Relaxed structures: Hg4SeTe2S

Biaxial strain was applied to Hg4SeTe2S in the (001) plane. Positive strain is tensile. Indices refer to the conventional cell of the ordered crystal (Aem2). The atoms and the rest of the lattice relaxed, so that the only stress is the imposed one.

Hg4SeTe2S (Aem2), -0.75% biaxial strain in the (001) plane, relaxed in PBEsol (Quantum ESPRESSO):
{"group": "Aem2", "cell": {"a": 8.81, "b": 8.785, "c": 12.652}, "sites": [["Hg", "4c", 0.0021, 0.25, 0.7686], ["Hg", "4c", 0.482, 0.25, 0.7363], ["Hg", "8d", 0.234, 0.0098, 0.497], ["S", "4a", 0, 0, 0.3759], ["Se", "4c", 0.23, 0.25, 0.6253], ["Te", "4b", 0.5, 0, 0.3742], ["Te", "4c", 0.2426, 0.25, 0.1258]]}

Hg4SeTe2S (Aem2), -1.5% biaxial strain in the (001) plane, relaxed in PBEsol (Quantum ESPRESSO):
{"group": "Aem2", "cell": {"a": 8.743, "b": 8.718, "c": 12.787}, "sites": [["Hg", "4c", 0.0014, 0.25, 0.7691], ["Hg", "4c", 0.4813, 0.25, 0.7358], ["Hg", "8d", 0.2347, 0.01, 0.497], ["S", "4a", 0, 0, 0.3762], ["Se", "4c", 0.2287, 0.25, 0.6253], ["Te", "4b", 0.5, 0, 0.3738], ["Te", "4c", 0.2424, 0.25, 0.1258]]}

Hg4SeTe2S (Aem2), -2.25% biaxial strain in the (001) plane, relaxed in PBEsol (Quantum ESPRESSO):
{"group": "Aem2", "cell": {"a": 8.676, "b": 8.652, "c": 12.922}, "sites": [["Hg", "4c", 0.0004, 0.25, 0.7698], ["Hg", "4c", 0.4801, 0.25, 0.735], ["Hg", "8d", 0.2356, 0.0101, 0.4971], ["S", "4a", 0, 0, 0.3766], ["Se", "4c", 0.2269, 0.25, 0.6253], ["Te", "4b", 0.5, 0, 0.3732], ["Te", "4c", 0.2423, 0.25, 0.1259]]}

Hg4SeTe2S (Aem2), -2.25% biaxial strain in the (001) plane, other dimensions held, relaxed in PBEsol (Quantum ESPRESSO):
{"group": "Aem2", "cell": {"a": 8.676, "b": 8.652, "c": 12.515}, "sites": [["Hg", "4c", 0.0018, 0.25, 0.2711], ["Hg", "4c", 0.4766, 0.25, 0.734], ["Hg", "8d", 0.2356, 0.0099, 0.497], ["S", "4a", 0, 0, 0.3765], ["Se", "4c", 0.2234, 0.25, 0.6251], ["Te", "4b", 0.5, 0, 0.3731], ["Te", "4c", 0.2449, 0.25, 0.1263]]}
